Relaxed structures from a DFT study of Na on Ga's site in ZnInGaO4 (R3m)

They can include metastable forms and reference structures, such as a clean host or a free molecule. Learned potentials proposed many of the starting structures, and made any amorphous part.

A periodic cell (Ga8In9NaO36Zn9, charge -2), relaxed in DD-RSH-CAM:
63
Lattice="-4.966 -8.6013 0 4.966 -8.6013 0 -1.6553 -4.7785 8.5883" pbc="T T T"
Zn 0 -0.002 0
Zn 1.646 -14.345 0.069
Zn -0.008 -11.466 0.08
Zn 3.313 -11.459 0.068
O 1.655 -12.426 0.204
O -0.05 -15.308 0.539
O -1.703 -12.454 0.546
O 0 -9.505 0.544
O 3.298 -9.51 0.538
O -1.611 -6.712 0.527
O 0.039 -3.853 0.527
O -3.301 -9.566 0.571
O 1.655 -6.693 0.573
O 1.654 -14.577 2.436
O -0.197 -11.357 2.433
O 3.517 -11.349 2.435
O 0.009 -17.209 2.493
Ga 0.006 -15.321 2.546
O -1.651 -14.342 2.529
Ga -1.671 -12.411 2.524
Na 1.661 -12.429 2.49
O -3.311 -11.462 2.526
Ga -3.314 -9.557 2.548
Ga -0.021 -9.553 2.524
Ga 3.339 -9.55 2.545
O -1.663 -8.607 2.525
O 1.661 -8.605 2.528
Ga -1.66 -6.714 2.519
Ga 1.657 -6.693 2.526
O 0.002 -5.737 2.499
Ga 0.017 -3.81 2.518
O -1.64 -18.131 4.517
O -3.319 -15.29 4.469
O -0.018 -15.322 4.519
O -4.952 -12.451 4.48
O -1.67 -12.439 4.491
O -3.324 -9.551 4.497
O 0.004 -9.539 4.489
O -1.627 -6.693 4.481
O 1.664 -12.431 4.667
In -1.66 -14.341 5.539
In 1.66 -14.33 5.538
In -3.319 -11.471 5.529
In 0.013 -11.475 5.523
In 3.307 -11.476 5.538
In -1.657 -8.597 5.53
In 1.656 -8.6 5.539
In -0.001 -5.735 5.534
In -0.005 -17.204 5.697
O -1.711 -16.217 6.604
O -3.317 -13.385 6.583
O -0.044 -13.39 6.605
O -4.97 -10.569 6.588
O -1.649 -10.519 6.57
O 1.642 -10.472 6.607
O -3.265 -7.617 6.586
O 0 -7.639 6.583
O -1.61 -4.806 6.617
Zn -3.313 -13.383 8.563
Zn -0.003 -13.377 8.568
Zn -1.647 -10.52 8.559
Zn 1.649 -10.515 8.57
Zn -0.001 -7.646 8.563

A periodic cell (Ga8In9NaO36Zn9, charge -1, net moment 1 μB), relaxed in DD-RSH-CAM:
63
Lattice="-4.966 -8.6013 0 4.966 -8.6013 0 -1.6553 -4.7785 8.5883" pbc="T T T"
Zn -4.959 -8.609 0.008
Zn -0.142 -11.39 0.057
Zn -3.313 -5.896 0.067
Zn -1.52 -2.789 0.065
O 1.652 -12.425 0.207
O -0.068 -15.319 0.537
O -1.717 -12.456 0.544
O -0.007 -9.493 0.544
O 3.298 -9.49 0.535
O -1.588 -6.722 0.53
O 0.058 -3.87 0.529
O -3.3 -9.567 0.58
O 1.646 -6.689 0.587
O 1.656 -14.548 2.35
O 3.492 -11.368 2.35
O -0.169 -11.374 2.368
O 0.006 -17.209 2.514
Ga 0.005 -15.314 2.54
O -1.649 -14.339 2.526
Ga -1.669 -12.412 2.534
O -3.312 -11.466 2.533
Ga -3.309 -9.561 2.545
Ga -0.019 -9.556 2.533
Ga 3.33 -9.555 2.539
O -1.661 -8.606 2.533
O 1.659 -8.609 2.525
Ga -1.659 -6.713 2.532
Ga 1.657 -6.694 2.535
O -0.002 -5.735 2.542
Ga 0.016 -3.812 2.531
Na 1.663 -12.432 2.624
O -1.645 -18.159 4.506
O -3.303 -15.3 4.482
O 0.003 -15.305 4.507
O -4.975 -12.418 4.494
O -1.657 -12.434 4.49
O -3.325 -9.552 4.499
O 0.005 -9.555 4.489
O -1.667 -6.691 4.494
O 1.67 -12.436 4.723
In -1.657 -14.343 5.546
In -3.318 -11.474 5.536
In -1.655 -8.599 5.536
In 1.658 -8.603 5.546
In -0.002 -5.735 5.516
In -0.007 -17.203 5.583
In 1.655 -14.334 5.604
In 0.008 -11.474 5.553
In 3.307 -11.472 5.604
O -1.673 -16.24 6.628
O -3.322 -13.386 6.578
O -0.057 -13.397 6.62
O -4.96 -10.524 6.634
O -1.658 -10.515 6.569
O 1.641 -10.46 6.623
O -3.3 -7.648 6.632
O -0.002 -7.636 6.578
O -1.595 -4.815 6.635
Zn -1.636 -10.528 8.549
Zn -3.316 -13.383 8.557
Zn -0.013 -13.36 8.581
Zn 1.629 -10.517 8.583
Zn -0.003 -7.645 8.557
